Tetragonal Mg2SnZrS2O4 from first principles

Mg2SnZrS2O4 was modelled from Sr2HfTiO6 (I4/m; itself made from SrTiO3 by substitution) by replacing Ti by Zr, then replacing 33.3% of the O by S in an ordered pattern, then replacing Hf by Sn, then replacing Sr by Mg.

Structure relaxed by LDA in the program VASP. Also run on that structure: the hybrid HSE06@PBE (GPAW). Relaxed separately: the machine-learned potential MACE-MPA-0.

Computing times, on virtual CPUs of a shared server
Method | k-points | One run
LDA (VASP) | 5×5×5 | not given
HSE06@PBE (GPAW) | 3×3×3 | 2.2 min on 4 CPUs
MACE-MPA-0 | n/a | under 1 s on 1 CPU
One run is the wall time to compute the 10-atom cell from scratch, at fixed geometry with those k-points, plus any analysis of its bands, orbitals and charges, which differs between methods.

A machine-learned potential finds that this structure, once disturbed, distorts and gains at least 248 meV per atom. The formation energy's elemental references include the S8 molecule.

data_Mg2SnZrS2O4
_symmetry_space_group_name_H-M 'I4/m'
_symmetry_Int_Tables_number 87
_cell_length_a 5.4
_cell_length_b 5.4
_cell_length_c 10.124
_cell_angle_alpha 90
_cell_angle_beta 90
_cell_angle_gamma 90
loop_
_atom_site_label
_atom_site_fract_x
_atom_site_fract_y
_atom_site_fract_z
O1 0.1718 0.3294 0
S1 0 0 0.2525
Zr1 0 0 0
Mg1 0 0.5 0.25
Sn1 0 0 0.5

Band gap (eV): LDA gives 1.64, HSE06@PBE gives 3.38
Formation energy (eV/atom): LDA gives −1.977, MACE-MPA-0 gives −1.743
Volume per atom (Å³): LDA gives 14.76, MACE-MPA-0 gives 15.81
Harmonic-mean electron mass (m_e): LDA gives 0.285
Harmonic-mean hole mass (m_e): LDA gives 1.18

In LDA the gap is indirect; the valence edge is mainly O p; the conduction edge is mainly Mg s and S s.

At 0 K, MACE-MPA-0 finds it unstable, with imaginary vibration at the zone centre (down to 254i cm⁻¹).